Relaxed structures: In3Te4

In In3Te4, one In atom in 12 (site 1 of 2) was replaced by Li, Cr or W. All runs used one cell of 28 atoms, in which the atoms and the lattice relaxed.

Li substituting for In (site 1 of 2) in In3Te4 (R-3m), 1 in 12, relaxed in r2SCAN+rVV10:
{"group": "R-3m", "cell": {"a": 8.512, "c": 40.932}, "sites": [["In", "6c", 0, 0, 0.422], ["In", "9e", 0, 0.5, 0], ["In", "18h", 0.0009, 0.5005, 0.5737], ["Li", "3a", 0, 0, 0], ["Te", "6c", 0, 0, 0.1287], ["Te", "6c", 0, 0, 0.2908], ["Te", "18h", 0.0012, 0.5006, 0.709], ["Te", "18h", 0.0048, 0.5024, 0.1275]]}

Li substituting for In (site 1 of 2) in In3Te4 (R-3m), 1 in 12, relaxed in rVV10:
{"group": "R-3m", "cell": {"a": 8.743, "c": 40.277}, "sites": [["In", "6c", 0, 0, 0.4243], ["In", "9e", 0, 0.5, 0], ["In", "18h", 0.002, 0.501, 0.5712], ["Li", "3a", 0, 0, 0], ["Te", "6c", 0, 0, 0.1332], ["Te", "6c", 0, 0, 0.2894], ["Te", "18h", 0.004, 0.502, 0.7102], ["Te", "18h", 0.0044, 0.5022, 0.1316]]}

Cr substituting for In (site 1 of 2) in In3Te4 (R-3m), 1 in 12, spin-polarized, relaxed in r2SCAN+rVV10:
{"group": "R-3m", "cell": {"a": 8.516, "c": 40.838}, "sites": [["Cr", "3a", 0, 0, 0], ["In", "6c", 0, 0, 0.4242], ["In", "9e", 0, 0.5, 0], ["In", "18h", 0.0028, 0.5014, 0.5741], ["Te", "6c", 0, 0, 0.1294], ["Te", "6c", 0, 0, 0.2906], ["Te", "18h", 0.0021, 0.501, 0.1275], ["Te", "18h", 0.0188, 0.5094, 0.7072]]}

Cr substituting for In (site 1 of 2) in In3Te4 (R-3m), 1 in 12, spin-polarized, relaxed in rVV10:
{"group": "R-3m", "cell": {"a": 8.757, "c": 40.269}, "sites": [["Cr", "3a", 0, 0, 0], ["In", "6c", 0, 0, 0.4277], ["In", "9e", 0, 0.5, 0], ["In", "18h", 0.0042, 0.5021, 0.572], ["Te", "6c", 0, 0, 0.134], ["Te", "6c", 0, 0, 0.2887], ["Te", "18h", 0.0012, 0.5006, 0.1311], ["Te", "18h", 0.0303, 0.5151, 0.7075]]}

W substituting for In (site 1 of 2) in In3Te4 (R-3m), 1 in 12, relaxed in r2SCAN+rVV10:
{"group": "R-3m", "cell": {"a": 8.566, "c": 40.896}, "sites": [["In", "6c", 0, 0, 0.4346], ["In", "9e", 0, 0.5, 0], ["In", "18h", 0.0048, 0.5024, 0.5754], ["Te", "6c", 0, 0, 0.1293], ["Te", "6c", 0, 0, 0.2898], ["Te", "18h", 0.0104, 0.5052, 0.8712], ["Te", "18h", 0.0339, 0.517, 0.7062], ["W", "3a", 0, 0, 0]]}

W substituting for In (site 1 of 2) in In3Te4 (R-3m), 1 in 12, relaxed in rVV10:
{"group": "R-3m", "cell": {"a": 8.8, "c": 40.36}, "sites": [["In", "6c", 0, 0, 0.4296], ["In", "9e", 0, 0.5, 0], ["In", "18h", 0.0005, 0.5003, 0.4287], ["Te", "6c", 0, 0, 0.1336], ["Te", "6c", 0, 0, 0.2876], ["Te", "18h", 0.0002, 0.5001, 0.1323], ["Te", "18h", 0.0379, 0.5189, 0.7073], ["W", "3a", 0, 0, 0]]}
